Crystal record: Gd6Tl23B (Fm-3m)

The starting structure is that of Mg23Pr6C (Fm-3m), with Pr replaced by Gd, Mg replaced by Tl, and C replaced by B.

VASP relaxed the atoms and the lattice in PBE+U, with PBE PAW potentials (B, Gd, Tl_d), a 520 eV cutoff, Gaussian smearing of 0.1 eV, U = 6 eV on Gd f and 3×3×3 k-points along the computed cell's own vectors. The spins are collinear and spin–orbit coupling is left out, so no moment has an orbital part. An atom's moment is the part within a sphere round it, so the atoms' moments needn't add up to the cell's. In a test, a search of spin orders like the one below ended with antiparallel spins for three in four known antiferromagnets, and with parallel ones for seven in eight ferromagnets.

Computing times, on virtual CPUs of a shared server
Method | k-points | Work | Runs | Total CPU time
PBE+U (VASP) | 3×3×3 | 1 cell of 30 atoms, relaxed | 5 | 14 h
A total includes any relaxation, mostly from another method's geometry, and further runs for band edges, spin states, other properties or references, whose cells and meshes can differ.

The PBE+U formation energy is against the pure elements, each relaxed by the same method, and has no fitted corrections. In a test on known compounds, such values lay typically 0.05 eV per atom from measured enthalpies, and over 0.18 in one case of ten. It doesn't show whether the crystal is stable against other compounds.

Property | Method and value
Net spin moment of the 30-atom cell | PBE+U gives 45.74 μB
Formation energy | PBE+U gives −0.002 eV/atom
Volume | PBE+U gives 30.53 Å³ per atom

In PBE+U the state given has parallel spins, and no gap or one of under 0.1 eV. Its spins started with sizes of 7 μB on Gd. The crystal was first relaxed from a start with parallel spins, and two other patterns of signs were then tried at that geometry. The first state is the one given. The nearest other had antiparallel spins that don't cancel, with a net moment of 30.56 μB for this cell, and lay 5 meV per atom of Gd above it. So small a difference leaves the true order open. The relaxation kept the symmetry of the atoms and their starting spins. Any distortions of under 0.02 Å were then averaged out.

The crystal is cubic (Fm-3m). Its 30-atom cell in POSCAR format:
Gd6Tl23B
1.0
0 7.7078 7.7078
7.7078 0 7.7078
7.7078 7.7078 0
B Gd Tl
1 6 23
Direct
0 0 0
0.8306 0.8306 0.1694
0.1694 0.8306 0.1694
0.8306 0.1694 0.1694
0.1694 0.1694 0.8306
0.8306 0.1694 0.8306
0.1694 0.8306 0.8306
0.8442 0.8442 0.4674
0.8442 0.4674 0.8442
0.4674 0.8442 0.8442
0.8442 0.8442 0.8442
0.1558 0.1558 0.5326
0.1558 0.5326 0.1558
0.5326 0.1558 0.1558
0.1558 0.1558 0.1558
0.6206 0.6206 0.1381
0.6206 0.1381 0.6206
0.1381 0.6206 0.6206
0.6206 0.6206 0.6206
0.3794 0.3794 0.8619
0.3794 0.8619 0.3794
0.8619 0.3794 0.3794
0.3794 0.3794 0.3794
0 0 0.5
0.5 0 0.5
0 0.5 0.5
0.5 0.5 0
0 0.5 0
0.5 0 0
0.5 0.5 0.5

Spin moments in μB, in the same order of atoms:
PBE+U: −0.08 7.03 7.03 7.03 7.03 7.03 7.03 0.02 0.02 0.02 0.02 0.02 0.02 0.02 0.02 0.01 0.01 0.01 0.01 0.01 0.01 0.01 0.01 0.01 0.01 0.01 0.01 0.01 0.01 0.00